Relaxed structures: TbAuCu4

In TbAuCu4, one Tb atom in 4 was replaced by Y, Er or Hf. All runs used one cell of 24 atoms, in which the atoms and the lattice relaxed.

TbAuCu4 (F-43m), spin-polarized, relaxed in PBE (VASP):
{"group": "F-43m", "cell": {"a": 7.157}, "sites": [["Au", "4c", 0.25, 0.25, 0.25], ["Cu", "16e", 0.1242, 0.1242, 0.6242], ["Tb", "4a", 0, 0, 0]]}

Hf substituting for Tb in TbAuCu4 (F-43m), 1 in 4, spin-polarized, relaxed in PBE (VASP):
{"group": "P-43m", "cell": {"a": 7.108}, "sites": [["Au", "4e", 0.2443, 0.2443, 0.2443], ["Cu", "4e", 0.3757, 0.3757, 0.6243], ["Cu", "12i", 0.1219, 0.1219, 0.6295], ["Hf", "1a", 0, 0, 0], ["Tb", "3c", 0, 0.5, 0.5]]}
